Computed properties of RhCu (Cmmm)

This crystal was derived from CoCu (Cmmm; itself made from Cu by substitution) by replacing Co by Rh.

We optimised the atoms and lattice with plane-wave PBE in GPAW, keeping the symmetry. For comparison we relaxed it with the machine-learned potential MACE-MPA-0 and PBEsol (VASP).

Computing times, on virtual CPUs of a shared server
Method | k-points | One run
PBE (GPAW) | 18×18×10 | 2.5 min on 2 CPUs
PBEsol (VASP) | 18×18×10 | not given
MACE-MPA-0 | n/a | under 1 s on 1 CPU
One run is the wall time to compute the 2-atom cell from scratch, at fixed geometry with those k-points, plus any analysis of its bands, orbitals and charges, which differs between methods.

A machine-learned potential finds that this structure, once disturbed, distorts and gains at least 81 meV per atom. The density of states is a broadened average over interpolated bands, and can be 20% or more from the value at the Fermi level itself. The Fermi velocity is from interpolated bands, which at times puts it 10 to 20% too low.

The crystal is orthorhombic (Cmmm). Its primitive cell in POSCAR format:
RhCu
1.0
1.352 -2.2608 0
1.352 2.2608 0
0 0 4.4181
Rh Cu
1 1
Direct
0.5 0.5 0.5
0 0 0

At 0 K, MACE-MPA-0 finds it unstable against strain. In PBE it is unstable against its elements.

Method | Formation energy (eV/atom) | Volume per atom (Å³) | Density of states at E_F (states/eV per atom) | Mean Fermi velocity (10⁵ m/s)
PBE | 0.142 | 13.50 | 1.30 | 3.5
MACE-MPA-0 | 0.137 | 13.50 | n/a | n/a
PBEsol | n/a | 12.80 | 1.23 | 3.6

It has no band gap in PBE, and the states at the Fermi level are mainly Rh d.